Relaxed structures: ScCoBC

The B and C atoms of ScCoBC were arranged in different patterns on the sites that they share. All patterns used one cell of 24 atoms with 12 of these sites, and the atoms and the lattice relaxed.

ScCoBC (Pmm2), relaxed in r2SCAN:
{"group": "Pmm2", "cell": {"a": 3.342, "b": 4.567, "c": 17.376}, "sites": [["B", "2h", 0.5, 0.1761, 0.0989], ["B", "2h", 0.5, 0.1792, 0.4403], ["B", "2h", 0.5, 0.3231, 0.2687], ["C", "2h", 0.5, 0.1506, 0.7669], ["C", "2h", 0.5, 0.3484, 0.6039], ["C", "2h", 0.5, 0.3505, 0.9276], ["Co", "1c", 0.5, 0, 0.2043], ["Co", "1c", 0.5, 0, 0.5433], ["Co", "1c", 0.5, 0, 0.8716], ["Co", "1d", 0.5, 0.5, 0.0351], ["Co", "1d", 0.5, 0.5, 0.3743], ["Co", "1d", 0.5, 0.5, 0.7084], ["Sc", "1a", 0, 0, 0.3396], ["Sc", "1a", 0, 0, 0.6674], ["Sc", "1a", 0, 0, 0.9956], ["Sc", "1b", 0, 0.5, 0.1682], ["Sc", "1b", 0, 0.5, 0.5085], ["Sc", "1b", 0, 0.5, 0.8295]]}

ScCoBC (Pmm2), relaxed in PBEsol:
{"group": "Pmm2", "cell": {"a": 3.209, "b": 4.584, "c": 17.45}, "sites": [["B", "2h", 0.5, 0.1764, 0.0979], ["B", "2h", 0.5, 0.178, 0.4411], ["B", "2h", 0.5, 0.323, 0.269], ["C", "2h", 0.5, 0.1508, 0.7668], ["C", "2h", 0.5, 0.3485, 0.6051], ["C", "2h", 0.5, 0.35, 0.9274], ["Co", "1c", 0.5, 0, 0.203], ["Co", "1c", 0.5, 0, 0.5442], ["Co", "1c", 0.5, 0, 0.8707], ["Co", "1d", 0.5, 0.5, 0.0336], ["Co", "1d", 0.5, 0.5, 0.374], ["Co", "1d", 0.5, 0.5, 0.7087], ["Sc", "1a", 0, 0, 0.3397], ["Sc", "1a", 0, 0, 0.6688], ["Sc", "1a", 0, 0, 0.9935], ["Sc", "1b", 0, 0.5, 0.1669], ["Sc", "1b", 0, 0.5, 0.5105], ["Sc", "1b", 0, 0.5, 0.83]]}

ScCoBC (Pmm2), relaxed in r2SCAN+rVV10:
{"group": "Pmm2", "cell": {"a": 3.307, "b": 4.568, "c": 17.39}, "sites": [["B", "2h", 0.5, 0.1761, 0.0986], ["B", "2h", 0.5, 0.179, 0.4404], ["B", "2h", 0.5, 0.3232, 0.2687], ["C", "2h", 0.5, 0.1507, 0.767], ["C", "2h", 0.5, 0.3483, 0.6043], ["C", "2h", 0.5, 0.3504, 0.9277], ["Co", "1c", 0.5, 0, 0.2041], ["Co", "1c", 0.5, 0, 0.5433], ["Co", "1c", 0.5, 0, 0.8714], ["Co", "1d", 0.5, 0.5, 0.0349], ["Co", "1d", 0.5, 0.5, 0.3742], ["Co", "1d", 0.5, 0.5, 0.7084], ["Sc", "1a", 0, 0, 0.3394], ["Sc", "1a", 0, 0, 0.6678], ["Sc", "1a", 0, 0, 0.9949], ["Sc", "1b", 0, 0.5, 0.1677], ["Sc", "1b", 0, 0.5, 0.5091], ["Sc", "1b", 0, 0.5, 0.8296]]}

ScCoBC (Pm), Pm order with 100% unlike pairs, relaxed in PBEsol:
{"group": "Pm", "cell": {"a": 4.6, "b": 3.256, "c": 17.197, "beta": 90.52}, "sites": [["B", "1b", 0.1632, 0.5, 0.9047], ["B", "1b", 0.1718, 0.5, 0.2358], ["B", "1b", 0.1797, 0.5, 0.5675], ["B", "1b", 0.3428, 0.5, 0.0687], ["B", "1b", 0.3523, 0.5, 0.4021], ["B", "1b", 0.6718, 0.5, 0.7363], ["C", "1b", 0.3475, 0.5, 0.7358], ["C", "1b", 0.6676, 0.5, 0.0692], ["C", "1b", 0.6765, 0.5, 0.4031], ["C", "1b", 0.8399, 0.5, 0.9009], ["C", "1b", 0.8472, 0.5, 0.2362], ["C", "1b", 0.8556, 0.5, 0.571], ["Co", "1b", 0.0029, 0.5, 0.1299], ["Co", "1b", 0.0136, 0.5, 0.4631], ["Co", "1b", 0.0186, 0.5, 0.7965], ["Co", "1b", 0.5095, 0.5, 0.963], ["Co", "1b", 0.5161, 0.5, 0.2964], ["Co", "1b", 0.5263, 0.5, 0.6301], ["Sc", "1a", 0.0321, 0, 0.6684], ["Sc", "1a", 0.5225, 0, 0.836], ["Sc", "1a", 0.5307, 0, 0.1679], ["Sc", "1a", 0.5405, 0, 0.5012], ["Sc", "1a", 0.9803, 0, 0.0019], ["Sc", "1a", 0.9893, 0, 0.3347]]}

ScCoBC (Pm), Pm order with 100% unlike pairs, relaxed in r2SCAN+rVV10:
{"group": "Pm", "cell": {"a": 4.597, "b": 3.318, "c": 17.201, "beta": 90.85}, "sites": [["B", "1b", 0.1575, 0.5, 0.9049], ["B", "1b", 0.1714, 0.5, 0.2358], ["B", "1b", 0.1816, 0.5, 0.5676], ["B", "1b", 0.3408, 0.5, 0.0685], ["B", "1b", 0.3566, 0.5, 0.402], ["B", "1b", 0.6689, 0.5, 0.7365], ["C", "1b", 0.3458, 0.5, 0.7359], ["C", "1b", 0.6648, 0.5, 0.0691], ["C", "1b", 0.6799, 0.5, 0.4032], ["C", "1b", 0.8356, 0.5, 0.9008], ["C", "1b", 0.8477, 0.5, 0.2361], ["C", "1b", 0.8585, 0.5, 0.5711], ["Co", "1b", 0.0023, 0.5, 0.1294], ["Co", "1b", 0.0173, 0.5, 0.7961], ["Co", "1b", 0.0199, 0.5, 0.4627], ["Co", "1b", 0.505, 0.5, 0.9625], ["Co", "1b", 0.5171, 0.5, 0.2959], ["Co", "1b", 0.5305, 0.5, 0.6298], ["Sc", "1a", 0.0344, 0, 0.6689], ["Sc", "1a", 0.5202, 0, 0.8366], ["Sc", "1a", 0.5293, 0, 0.1681], ["Sc", "1a", 0.544, 0, 0.5014], ["Sc", "1a", 0.9776, 0, 0.0024], ["Sc", "1a", 0.9919, 0, 0.335]]}

ScCoBC (Pmc21), relaxed in PBEsol:
{"group": "Pmc2_1", "cell": {"a": 3.263, "b": 4.593, "c": 17.199}, "sites": [["B", "2b", 0.5, 0.075, 0.9328], ["B", "2b", 0.5, 0.1018, 0.5956], ["B", "2b", 0.5, 0.4127, 0.2637], ["C", "2b", 0.5, 0.088, 0.2643], ["C", "2b", 0.5, 0.3998, 0.9294], ["C", "2b", 0.5, 0.4249, 0.5989], ["Co", "2b", 0.5, 0.241, 0.0371], ["Co", "2b", 0.5, 0.2426, 0.7037], ["Co", "2b", 0.5, 0.269, 0.3698], ["Sc", "2a", 0, 0.2257, 0.8319], ["Sc", "2a", 0, 0.2607, 0.164], ["Sc", "2a", 0, 0.2879, 0.4983]]}

ScCoBC (Pmc21), relaxed in r2SCAN+rVV10:
{"group": "Pmc2_1", "cell": {"a": 3.324, "b": 4.591, "c": 17.203}, "sites": [["B", "2b", 0.5, 0.0702, 0.9329], ["B", "2b", 0.5, 0.1115, 0.5957], ["B", "2b", 0.5, 0.4088, 0.2636], ["C", "2b", 0.5, 0.0853, 0.2642], ["C", "2b", 0.5, 0.3941, 0.9295], ["C", "2b", 0.5, 0.4332, 0.5989], ["Co", "2b", 0.5, 0.2304, 0.0376], ["Co", "2b", 0.5, 0.2462, 0.7042], ["Co", "2b", 0.5, 0.275, 0.3702], ["Sc", "2a", 0, 0.2226, 0.8315], ["Sc", "2a", 0, 0.256, 0.1634], ["Sc", "2a", 0, 0.2948, 0.4979]]}

ScCoBC (Pm), Pm order with 33% unlike pairs, unstable to distortion according to a learned potential, relaxed in r2SCAN:
{"group": "Pm", "cell": {"a": 4.58, "b": 3.327, "c": 17.364, "beta": 90.01}, "sites": [["B", "1b", 0.173, 0.5, 0.5645], ["B", "1b", 0.183, 0.5, 0.9037], ["B", "1b", 0.3253, 0.5, 0.7299], ["B", "1b", 0.3569, 0.5, 0.0737], ["B", "1b", 0.6825, 0.5, 0.7331], ["B", "1b", 0.8294, 0.5, 0.9021], ["C", "1b", 0.1681, 0.5, 0.2387], ["C", "1b", 0.3699, 0.5, 0.402], ["C", "1b", 0.6705, 0.5, 0.4012], ["C", "1b", 0.677, 0.5, 0.0745], ["C", "1b", 0.8478, 0.5, 0.5651], ["C", "1b", 0.8672, 0.5, 0.2398], ["Co", "1b", 0.005, 0.5, 0.7971], ["Co", "1b", 0.0145, 0.5, 0.1343], ["Co", "1b", 0.0233, 0.5, 0.4593], ["Co", "1b", 0.5055, 0.5, 0.9658], ["Co", "1b", 0.514, 0.5, 0.6282], ["Co", "1b", 0.5169, 0.5, 0.2965], ["Sc", "1a", 0.0026, 0, 0.6598], ["Sc", "1a", 0.0186, 0, 0.3374], ["Sc", "1a", 0.5023, 0, 0.8327], ["Sc", "1a", 0.5206, 0, 0.172], ["Sc", "1a", 0.5377, 0, 0.5001], ["Sc", "1a", 0.987, 0, 0.0091]]}

ScCoBC (Pm), Pm order with 33% unlike pairs, unstable to distortion according to a learned potential, relaxed in PBEsol:
{"group": "Pm", "cell": {"a": 4.581, "b": 3.247, "c": 17.334, "beta": 90.03}, "sites": [["B", "1b", 0.174, 0.5, 0.5639], ["B", "1b", 0.1847, 0.5, 0.9041], ["B", "1b", 0.3268, 0.5, 0.7296], ["B", "1b", 0.3546, 0.5, 0.0739], ["B", "1b", 0.6841, 0.5, 0.7327], ["B", "1b", 0.8303, 0.5, 0.9021], ["C", "1b", 0.1675, 0.5, 0.239], ["C", "1b", 0.3683, 0.5, 0.402], ["C", "1b", 0.6699, 0.5, 0.4011], ["C", "1b", 0.6766, 0.5, 0.0748], ["C", "1b", 0.8482, 0.5, 0.5645], ["C", "1b", 0.8653, 0.5, 0.2402], ["Co", "1b", 0.0066, 0.5, 0.7975], ["Co", "1b", 0.0128, 0.5, 0.1351], ["Co", "1b", 0.0215, 0.5, 0.4589], ["Co", "1b", 0.5075, 0.5, 0.967], ["Co", "1b", 0.5147, 0.5, 0.628], ["Co", "1b", 0.5157, 0.5, 0.2967], ["Sc", "1a", 0.0025, 0, 0.659], ["Sc", "1a", 0.0176, 0, 0.3371], ["Sc", "1a", 0.5034, 0, 0.8326], ["Sc", "1a", 0.5207, 0, 0.1721], ["Sc", "1a", 0.5378, 0, 0.4995], ["Sc", "1a", 0.9875, 0, 0.0093]]}

ScCoBC (Pm), Pm order with 33% unlike pairs, unstable to distortion according to a learned potential, relaxed in r2SCAN+rVV10:
{"group": "Pm", "cell": {"a": 4.576, "b": 3.305, "c": 17.356, "beta": 90.0}, "sites": [["B", "1b", 0.173, 0.5, 0.5644], ["B", "1b", 0.1827, 0.5, 0.9039], ["B", "1b", 0.325, 0.5, 0.7299], ["B", "1b", 0.3567, 0.5, 0.0737], ["B", "1b", 0.6825, 0.5, 0.733], ["B", "1b", 0.829, 0.5, 0.9021], ["C", "1b", 0.1686, 0.5, 0.2387], ["C", "1b", 0.37, 0.5, 0.4019], ["C", "1b", 0.6711, 0.5, 0.401], ["C", "1b", 0.6772, 0.5, 0.0745], ["C", "1b", 0.8475, 0.5, 0.5649], ["C", "1b", 0.8673, 0.5, 0.2398], ["Co", "1b", 0.0048, 0.5, 0.7972], ["Co", "1b", 0.0147, 0.5, 0.1344], ["Co", "1b", 0.0236, 0.5, 0.4593], ["Co", "1b", 0.5052, 0.5, 0.9659], ["Co", "1b", 0.5136, 0.5, 0.6283], ["Co", "1b", 0.5171, 0.5, 0.2966], ["Sc", "1a", 0.0021, 0, 0.6596], ["Sc", "1a", 0.0189, 0, 0.3374], ["Sc", "1a", 0.5019, 0, 0.8328], ["Sc", "1a", 0.5212, 0, 0.1721], ["Sc", "1a", 0.5379, 0, 0.4999], ["Sc", "1a", 0.9867, 0, 0.0093]]}
